Relaxed structures: SnSi7

A uniaxial stress strained SnSi7 along [110]. Positive strain is tensile. The atoms and the rest of the lattice relaxed, so that the only stress is the imposed one.

SnSi7 (P-43m), relaxed in LDA (CP2K):
{"group": "P-43m", "cell": {"a": 5.517}, "sites": [["Si", "3c", 0, 0.5, 0.5], ["Si", "4e", 0.261, 0.261, 0.739], ["Sn", "1a", 0, 0, 0]]}

SnSi7 (P-43m), +0.5% uniaxial strain along [110], relaxed in r2SCAN (VASP):
{"group": "Cmm2", "cell": {"a": 7.886, "b": 7.925, "c": 5.569}, "sites": [["Si", "2b", 0, 0.5, 0], ["Si", "4c", 0.25, 0.25, 0.4997], ["Si", "4d", 0.2385, 0.5, 0.262], ["Si", "4e", 0, 0.2618, 0.7387], ["Sn", "2a", 0, 0, 0.9992]]}

SnSi7 (P-43m), +0.5% uniaxial strain along [110], relaxed in PBEsol (VASP):
{"group": "Cmm2", "cell": {"a": 7.874, "b": 7.916, "c": 5.559}, "sites": [["Si", "2b", 0, 0.5, 0], ["Si", "4c", 0.25, 0.25, 0.4997], ["Si", "4d", 0.2383, 0.5, 0.2622], ["Si", "4e", 0, 0.2619, 0.7386], ["Sn", "2a", 0, 0, 0.9991]]}

SnSi7 (P-43m), +1% uniaxial strain along [110], relaxed in r2SCAN (VASP):
{"group": "Cmm2", "cell": {"a": 7.884, "b": 7.965, "c": 5.559}, "sites": [["Si", "2b", 0, 0.5, 0], ["Si", "4c", 0.25, 0.25, 0.4995], ["Si", "4d", 0.2386, 0.5, 0.2623], ["Si", "4e", 0, 0.2619, 0.739], ["Sn", "2a", 0, 0, 0.9984]]}

SnSi7 (P-43m), +1% uniaxial strain along [110], relaxed in PBEsol (VASP):
{"group": "Cmm2", "cell": {"a": 7.871, "b": 7.955, "c": 5.547}, "sites": [["Si", "2b", 0, 0.5, 0.9999], ["Si", "4c", 0.25, 0.25, 0.4994], ["Si", "4d", 0.2385, 0.5, 0.2626], ["Si", "4e", 0, 0.262, 0.7389], ["Sn", "2a", 0, 0, 0.9983]]}

SnSi7 (P-43m), +1.5% uniaxial strain along [110], relaxed in r2SCAN (VASP):
{"group": "Cmm2", "cell": {"a": 7.882, "b": 8.004, "c": 5.549}, "sites": [["Si", "2b", 0, 0.5, 0], ["Si", "4c", 0.25, 0.25, 0.4992], ["Si", "4d", 0.2388, 0.5, 0.2626], ["Si", "4e", 0, 0.2619, 0.7394], ["Sn", "2a", 0, 0, 0.9976]]}

SnSi7 (P-43m), +1.5% uniaxial strain along [110], relaxed in PBEsol (VASP):
{"group": "Cmm2", "cell": {"a": 7.868, "b": 7.995, "c": 5.536}, "sites": [["Si", "2b", 0, 0.5, 0.9998], ["Si", "4c", 0.25, 0.25, 0.4991], ["Si", "4d", 0.2386, 0.5, 0.263], ["Si", "4e", 0, 0.2621, 0.7393], ["Sn", "2a", 0, 0, 0.9975]]}

SnSi7 (P-43m), +1.5% uniaxial strain along [110], relaxed in LDA (CP2K):
{"group": "Cmm2", "cell": {"a": 7.794, "b": 7.919, "c": 5.486}, "sites": [["Si", "2b", 0, 0.5, 0.9999], ["Si", "4c", 0.25, 0.25, 0.4991], ["Si", "4d", 0.2394, 0.5, 0.2621], ["Si", "4e", 0, 0.2613, 0.74], ["Sn", "2a", 0, 0, 0.9977]]}

SnSi7 (P-43m), +1.5% uniaxial strain along [110], other dimensions held, relaxed in r2SCAN (VASP):
{"group": "Cmm2", "cell": {"a": 7.886, "b": 8.004, "c": 5.576}, "sites": [["Si", "2b", 0, 0.5, 0], ["Si", "4c", 0.25, 0.25, 0.4993], ["Si", "4d", 0.2388, 0.5, 0.2625], ["Si", "4e", 0, 0.2619, 0.7394], ["Sn", "2a", 0, 0, 0.9977]]}

SnSi7 (P-43m), +1.5% uniaxial strain along [110], other dimensions held, relaxed in PBEsol (VASP):
{"group": "Cmm2", "cell": {"a": 7.876, "b": 7.995, "c": 5.569}, "sites": [["Si", "2b", 0, 0.5, 0.9999], ["Si", "4c", 0.25, 0.25, 0.4992], ["Si", "4d", 0.2386, 0.5, 0.2628], ["Si", "4e", 0, 0.262, 0.7393], ["Sn", "2a", 0, 0, 0.9977]]}
